Relaxed structures: CdInAlS4

In a sheet of CdInAlS4, every S atom was replaced by O, Se or Te. Each began in the structure of CdInAlS4, and the atoms and the in-plane lattice relaxed within its symmetry.

A sheet of CdInAlO4, unstable to distortion according to a learned potential, relaxed in PBE (VASP):
7
Lattice="-3.2937 0 0 1.6468 -2.8524 0 0 0 20.8245" pbc="T T F"
O -1.647 -0.951 6.497
In 0 0 7.348
O 0 0 9.364
Cd -1.647 -0.951 10.66
O 0 -1.902 11.976
Al 0 -1.902 13.686
O -1.647 -0.951 14.194

A sheet of CdInAlSe4, relaxed in PBE (VASP):
7
Lattice="-4.0823 0 0 2.0412 -3.5354 0 0 0 23.039" pbc="T T F"
Se -2.041 -1.178 6.493
In 0 0 7.751
Se 0 0 10.286
Cd -2.041 -1.178 11.758
Se 0 -2.357 13.258
Al 0 -2.357 15.58
Se -2.041 -1.178 16.586

A sheet of CdInAlTe4, unstable to distortion according to a learned potential, relaxed in PBE (VASP):
7
Lattice="-4.4033 0 0 2.2017 -3.8134 0 0 0 23.9172" pbc="T T F"
Te -2.202 -1.271 6.538
In 0 0 7.901
Te 0 0 10.651
Cd -2.202 -1.271 12.196
Te 0 -2.542 13.779
Al 0 -2.542 16.338
Te -2.202 -1.271 17.477

A sheet of CdInAlSe4, held on the lattice of CdInAlS4, relaxed in PBE (VASP):
7
Lattice="-3.8893 0 0 1.9447 -3.3682 0 0 0 22.4678" pbc="T T F"
Se -1.945 -1.123 6.024
In 0 0 7.387
Se 0 0 9.91
Cd -1.945 -1.123 11.478
Se 0 -2.245 13.067
Al 0 -2.245 15.378
Se -1.945 -1.123 16.465
